Tetragonal TiRhCoAl from first principles

The starting structure is that of TiCo2Al (P4/mmm), with 1/2 of the Co replaced by Rh in one ordered arrangement.

How was it computed?
Structure relaxed by PBEsol in the program GPAW. Relaxed separately: the machine-learned potential MACE-MPA-0.

Computing times, on virtual CPUs of a shared server
Method | k-points | One run
PBEsol (GPAW) | 12×12×6 | 97 s on 4 CPUs
MACE-MPA-0 | n/a | under 1 s on 1 CPU
One run is the wall time to compute the 4-atom cell from scratch, at fixed geometry with those k-points, plus any analysis of its bands, orbitals and charges, which differs between methods.

The density of states is a broadened average over interpolated bands, and can be 20% or more from the value at the Fermi level itself. The properties listed below are for a state with no moment on Co. The Fermi velocity is from interpolated bands, which at times puts it 10 to 20% too low.

Where are the atoms?
The crystal is tetragonal (P4mm). Its primitive cell in fractional coordinates:
a, b, c = 3.008, 3.008, 5.763 Å; α, β, γ = 90°, 90°, 90°
Al 0 0 0.0101
Ti 0 0 0.4839
Co 0.5 0.5 0.2533
Rh 0.5 0.5 0.7527

What does the calculation predict?
Property | PBEsol | MACE-MPA-0
Formation energy (eV/atom) | −0.742 | −0.757
Volume per atom (Å³) | 13.03 | 13.38
Bulk modulus (GPa) | n/a | 190
Density of states at E_F (states/eV per atom) | 0.63 | n/a
Highest phonon at Γ (cm⁻¹) | 400 | 352
Mean Fermi velocity (10⁵ m/s) | 2.7 | n/a

It has no band gap in PBEsol, and the states at the Fermi level are mainly Co d, Rh d and Ti d.

What is known of its stability?
At 0 K, PBEsol finds no imaginary vibration at the zone centre.